Relaxed structures: ScZnIn2

The outermost plane of In on both faces of a (001) film of ScZnIn2 was replaced by Mg, Ga or Hg. The film has 12 atoms in its cell. They relaxed, at the in-plane lattice that an earlier step gave it.

A (001) film of ScZnIn2, about 7 Å thick ({0001} on the underlying hexagonal axes), relaxed in PBEsol:
12
Lattice="6.046 0.0002 0 -2.8919 5.3096 0 0 0 17.9642" pbc="T T F"
In 0.083 1.76 6.368
In 1.649 4.395 6.368
Zn 3.054 1.778 6.586
Sc -1.36 4.4 6.752
Sc 4.479 0.931 8.982
In 1.466 1 8.982
Zn 0.125 3.517 8.982
In 2.977 3.544 8.982
Sc -1.36 4.4 11.213
Zn 3.054 1.778 11.378
In 0.083 1.76 11.596
In 1.649 4.395 11.596

A (001) film of ScZnIn2, about 7 Å thick ({0001} on the underlying hexagonal axes), relaxed in r2SCAN:
12
Lattice="6.046 0.0002 0 -2.8919 5.3096 0 0 0 17.9642" pbc="T T F"
In 0.087 1.747 6.313
In 1.661 4.397 6.313
Zn 3.053 1.778 6.54
Sc -1.352 4.395 6.723
Sc 4.461 0.942 8.982
In 1.447 1.005 8.982
Zn 0.128 3.516 8.982
In 2.963 3.558 8.982
Sc -1.352 4.395 11.242
Zn 3.053 1.778 11.424
In 0.087 1.747 11.651
In 1.661 4.397 11.651

A (001) film of ScZnIn2, about 7 Å thick ({0001} on the underlying hexagonal axes), with Mg for the outermost In, relaxed in PBEsol:
12
Lattice="6.046 0.0002 0 -2.8919 5.3096 0 0 0 18.2284" pbc="T T F"
Mg 0.093 1.791 6.538
Mg 1.626 4.371 6.538
Zn 3.062 1.773 6.752
Sc -1.383 4.413 6.875
Sc 4.512 0.911 9.114
In 1.479 0.981 9.114
Zn 0.11 3.526 9.114
In 3 3.541 9.114
Sc -1.383 4.413 11.353
Zn 3.062 1.773 11.477
Mg 0.093 1.791 11.691
Mg 1.626 4.371 11.691

A (001) film of ScZnIn2, about 7 Å thick ({0001} on the underlying hexagonal axes), with Mg for the outermost In, relaxed in r2SCAN:
12
Lattice="6.046 0.0002 0 -2.8919 5.3096 0 0 0 18.2284" pbc="T T F"
Mg 0.095 1.788 6.512
Mg 1.629 4.371 6.512
Zn 3.059 1.775 6.724
Sc -1.382 4.413 6.853
Sc 4.512 0.912 9.114
In 1.476 0.987 9.114
Zn 0.116 3.523 9.114
In 2.994 3.541 9.114
Sc -1.382 4.413 11.375
Zn 3.059 1.775 11.505
Mg 0.095 1.788 11.716
Mg 1.629 4.371 11.716

A (001) film of ScZnIn2, about 7 Å thick ({0001} on the underlying hexagonal axes), with Ga for the outermost In, relaxed in PBEsol:
12
Lattice="6.046 0.0002 0 -2.8919 5.3096 0 0 0 18.2284" pbc="T T F"
Zn 3.022 1.796 6.744
Ga 0.113 1.886 6.779
Ga 1.552 4.309 6.779
Sc -1.375 4.409 6.885
Sc 4.57 0.877 9.114
In 1.538 0.978 9.114
Zn 0.137 3.51 9.114
In 3.031 3.492 9.114
Sc -1.375 4.409 11.344
Ga 0.113 1.886 11.45
Ga 1.552 4.309 11.45
Zn 3.022 1.796 11.485

A (001) film of ScZnIn2, about 7 Å thick ({0001} on the underlying hexagonal axes), with Ga for the outermost In, relaxed in r2SCAN:
12
Lattice="6.046 0.0002 0 -2.8919 5.3096 0 0 0 18.2284" pbc="T T F"
Zn 3.018 1.799 6.709
Ga 0.118 1.874 6.747
Ga 1.565 4.31 6.747
Sc -1.375 4.408 6.852
Sc 4.558 0.884 9.114
In 1.526 0.982 9.114
Zn 0.139 3.509 9.114
In 3.022 3.5 9.114
Sc -1.375 4.408 11.376
Zn 3.018 1.799 11.519
Ga 0.118 1.874 11.481
Ga 1.565 4.31 11.481

A (001) film of ScZnIn2, about 7 Å thick ({0001} on the underlying hexagonal axes), with Hg for the outermost In, relaxed in PBEsol:
12
Lattice="6.046 0.0002 0 -2.8919 5.3096 0 0 0 18.2284" pbc="T T F"
Hg 0.042 1.806 6.636
Hg 1.588 4.409 6.636
Zn 3.011 1.803 6.694
Sc -1.382 4.413 6.751
In 1.589 0.916 9.114
Sc 4.59 0.865 9.114
Zn 0.092 3.537 9.114
In 3.11 3.477 9.114
Zn 3.011 1.803 11.534
Sc -1.382 4.413 11.478
Hg 0.042 1.806 11.592
Hg 1.588 4.409 11.592

A (001) film of ScZnIn2, about 7 Å thick ({0001} on the underlying hexagonal axes), with Hg for the outermost In, relaxed in r2SCAN:
12
Lattice="6.046 0.0002 0 -2.8919 5.3096 0 0 0 18.2284" pbc="T T F"
Hg 0.046 1.792 6.562
Hg 1.602 4.412 6.562
Zn 3.001 1.809 6.653
Sc -1.369 4.405 6.728
In 1.569 0.929 9.114
Sc 4.573 0.875 9.114
Zn 0.109 3.527 9.114
In 3.089 3.488 9.114
Sc -1.369 4.405 11.501
Zn 3.001 1.809 11.575
Hg 0.046 1.792 11.666
Hg 1.602 4.412 11.666
